Computed properties of ZnCd3Si4As8 (C2)

ZnCd3Si4As8 was modelled from ZnSiAs2 (I-42d) by replacing 75% of the Zn by Cd in an ordered pattern.

Method
We optimised the atoms and lattice with plane-wave HSE06 in VASP, keeping the symmetry. For comparison we relaxed it with r2SCAN (VASP).

Computing times, on virtual CPUs of a shared AMD EPYC server
Method | k-points | One run
HSE06 (VASP) | 3×3×3 | 12 min on 16 CPUs
r2SCAN (VASP) | 4×4×4 | 3.3 min on 8 CPUs
MS1 (VASP) | 4×4×4 | 4.6 min on 4 CPUs
PBE0 (VASP) | 3×3×2 | 5.4 min on 12 CPUs
One run is the wall time to compute the 16-atom cell from scratch, at fixed geometry with those k-points, plus any analysis of its bands, orbitals and charges, which differs between methods. Semilocal runs correct the energies, forces and stresses of HSE06 (VASP) for a coarse k-mesh, and a single run's time leaves them out.

The HSE06 k-mesh is coarse, which can put its gap about 0.05 eV off.

Properties
Method | Band gap (eV) | Formation energy (eV/atom) | Volume per atom (Å³)
HSE06 | 1.50 | −0.218 | 23.36
r2SCAN | 1.09 | −0.213 | 23.35

In HSE06 the gap is direct in this ordered cell; the valence edge is mainly As p; the conduction edge is mainly As s and Si s. PBE0 typically makes a semiconductor's gap 0.5 eV too wide. The hybrid PBE0 in the program VASP disagrees on the band gap, giving 2.09 eV. Local-orbital PBEsol in the program GPAW disagrees on the band gap, giving 0.62 eV.

Stability
At 0 K, the machine-learned potential PET-OMat-S finds no imaginary vibration in a supercell of 64 atoms. Its HSE06 energy of mixing from ZnSiAs2 and CdSiAs2 in the I-42d structure is +8 meV/atom.

Structure
The crystal is monoclinic (C2). Its primitive cell in POSCAR format:
ZnCd3Si4As8
1.0
-2.9195 2.9182 -5.4824
2.9195 -2.9182 -5.4824
-5.8411 -5.8387 0
Si Cd Zn As
4 3 1 8
Direct
0.4997 0.0003 0.7465
0.0003 0.4997 0.2535
0.4983 0.4983 0
0.0015 0.0015 0.5
0.9959 0.5043 0.7467
0.5043 0.9959 0.2533
0.001 0.001 0
0.4994 0.4994 0.5
0.5976 0.6404 0.76
0.1079 0.1447 0.2703
0.6431 0.12 0.5199
0.1415 0.6043 0.0201
0.1447 0.1079 0.7297
0.6404 0.5976 0.24
0.6043 0.1415 0.9799
0.12 0.6431 0.4801